Orthorhombic BaSrCo4O8 from first principles

The starting structure is that of BaCaGa4O8 (Imm2), with Ga replaced by Co, Ca replaced by Ba, and Ba replaced by Sr.

Method
VASP relaxed the atoms and the lattice in PBE+U, with PBE PAW potentials (O, Co, Sr_sv, Ba_sv_GW), a 520 eV cutoff, Gaussian smearing of 0.05 eV, U = 3.32 eV on Co d and 4×3×3 k-points along the computed cell's own vectors. r2SCAN was run once at that geometry, with no U, from the same starting spins. The spins are collinear and spin–orbit coupling is left out, so no moment has an orbital part. An atom's moment is the part within a sphere round it, so the atoms' moments needn't add up to the cell's. In a test, such moments on V to Ni lay typically 0.2 to 0.4 μB from measured ordered moments. In a test, a search of spin orders like the one below ended with antiparallel spins for three in four known antiferromagnets, and with parallel ones for seven in eight ferromagnets.

Computing times, on virtual CPUs of a shared Intel Xeon server
Method | k-points | Work | Runs | Total CPU time
PBE+U (VASP) | 4×3×3 | 1 cell of 28 atoms, relaxed | 46 | 50 h
r2SCAN (VASP) | 4×3×3 | 1 cell of 28 atoms, fixed geometry | 1 | 1.8 h
A total includes any relaxation, mostly from another method's geometry, and further runs for band edges, spin states, other properties or references, whose cells and meshes can differ.

The PBE+U formation energy is against the pure elements, each relaxed by the same method but with no U on Co. It includes the fitted corrections of Wang et al. (2021) that the Materials Project uses: −0.687 eV for each O and −1.638 eV for each Co. In a test on known compounds, such values lay typically 0.05 eV per atom from measured enthalpies, and over 0.18 in one case of ten. It doesn't show whether the crystal is stable against other compounds.

Structure
The crystal is orthorhombic (Imm2). Its 28-atom cell in POSCAR format:
BaSrCo4O8
1.0
0 0 -5.2082
8.4294 0 0
0 -9.5929 0
O Co Sr Ba
16 8 2 2
Direct
0.8839 0.2459 0.8361
0.3839 0.2541 0.6639
0.9093 0.305 0.5
0.4093 0.195 0
0.3839 0.7459 0.6639
0.8839 0.7541 0.8361
0.9802 0 0.6491
0.9802 0 0.3509
0.3839 0.7459 0.3361
0.8839 0.7541 0.1639
0.4093 0.805 0
0.9093 0.695 0.5
0.8839 0.2459 0.1639
0.3839 0.2541 0.3361
0.4802 0.5 0.1491
0.4802 0.5 0.8509
0.0295 0.214 0.3362
0.0295 0.214 0.6638
0.5295 0.286 0.1638
0.5295 0.286 0.8362
0.5295 0.714 0.8362
0.5295 0.714 0.1638
0.0295 0.786 0.6638
0.0295 0.786 0.3362
0.0169 0 0
0.5169 0.5 0.5
0.5309 0 0.5
0.0309 0.5 0

Spin moments in μB, in the same order of atoms:
PBE+U: −0.03 0.03 0.00 0.00 −0.03 0.03 0.00 0.00 0.03 −0.03 0.00 0.00 0.03 −0.03 0.00 0.00 2.83 −2.83 −2.83 2.83 −2.83 2.83 2.83 −2.83 0.00 0.00 0.00 0.00
r2SCAN: −0.03 0.03 0.00 0.00 −0.03 0.03 0.00 0.00 0.03 −0.03 0.00 0.00 0.03 −0.03 0.00 0.00 2.74 −2.74 −2.74 2.74 −2.74 2.74 2.74 −2.74 0.00 0.00 0.00 0.00

Results
Property | Method and value
Net spin moment of the 28-atom cell | PBE+U gives 0.00 μB, r2SCAN gives 0.00 μB
Formation energy | PBE+U gives −1.862 eV/atom
Volume | PBE+U gives 15.04 Å³ per atom

In PBE+U the state given has antiparallel spins that cancel, and a gap at the computed k-points. Its spins started with sizes of 4 μB on Co. The cell was doubled to hold this order. The crystal was first relaxed from a start with parallel spins, and two other patterns of signs were then tried at that geometry. The lower lay 269 meV per atom of Co below the first state, so it was relaxed in its turn and is the one given. The first had parallel spins, with a net moment of 32.00 μB for this cell. An order that wasn't tried may lie lower. The relaxation kept the symmetry of the atoms and their starting spins. Any distortions of under 0.02 Å were then averaged out.